Computed properties of V3PO7 (R3m)

The starting structure is a calculated one from the Open Quantum Materials Database.

We optimised the atoms and lattice with plane-wave HSE06, keeping the symmetry. For comparison we relaxed it with r2SCAN and the machine-learned potential SevenNet-l3i5.

Computing times, on virtual CPUs of a shared AMD EPYC server
Method | k-points | One run
HSE06 | 5×5×5 | 2.6 min on 4 CPUs
r2SCAN | 5×5×5 | 76 s on 1 CPU
r2SCAN+D3(BJ)-ATM | 5×5×5 | 35 s on 1 CPU
HISS | 3×3×3 | 83 s on 1 CPU
SevenNet-l3i5 | n/a | under 1 s on 1 CPU
PBEsol+DMFT (w2dynamics) | 8×8×8 | not given
One run is the wall time to compute the 11-atom cell from scratch, at fixed geometry with those k-points, plus any analysis of its bands, orbitals and charges, which differs between methods. DMFT's k-points and times are for primitive cells, which can have fewer atoms, and one run covers its bands and all the iterations of its loop.

The formation energy's elemental references include orthorhombic P. Bulk V3PO7 was computed with parallel spins. At its relaxed geometry under PBEsol, the lower of two antiparallel starts ends about 55 meV per magnetic atom higher, and no other order was tried.

The crystal is trigonal (R3m). Its primitive cell in POSCAR format:
V3PO7
1.0
4.0064 2.3131 2.3032
-4.0064 2.3131 2.3032
0 -4.6262 2.3032
O P V
7 1 3
Direct
0.1749 0.1749 0.1749
0.0152 0.0152 0.6439
0.0152 0.6439 0.0152
0.6439 0.0152 0.0152
0.5699 0.5699 0.2546
0.5699 0.2546 0.5699
0.2546 0.5699 0.5699
0.4043 0.4043 0.4043
0.8693 0.8693 0.2525
0.8693 0.2525 0.8693
0.2525 0.8693 0.8693

At 0 K, PBEsol in a DFT program finds it unstable, with imaginary vibration at the zone centre (down to 81i cm⁻¹).

Property | HSE06 | r2SCAN | SevenNet-l3i5
Band gap (eV) | 2.78 | 0.78 | n/a
Formation energy (eV/atom) | −2.666 | −2.576 | n/a
Spin moment per atom (μB) | 0.55 | 0.55 | n/a
Volume per atom (Å³) | 11.64 | 11.63 | 12.40
Bulk modulus (GPa) | n/a | n/a | 131
Shear modulus (GPa) | n/a | n/a | 30

The hybrid HISS in a DFT program disagrees on the band gap, giving 4.15 eV. Dynamical mean-field theory (PBEsol+DMFT in w2dynamics; U = 5.8 eV and J = 0.64 eV on V d; a static U of 8 eV on O p and 2 eV on P p) describes the paramagnet at 600 K. Such results depend on U and J, and a gap is typically 0.6 eV off. The paramagnet is an insulator, whose states are 90% V d just below the gap and 89% just above. It has a gap of about 1.6 eV and unscreened d moments of up to 2.0 μB.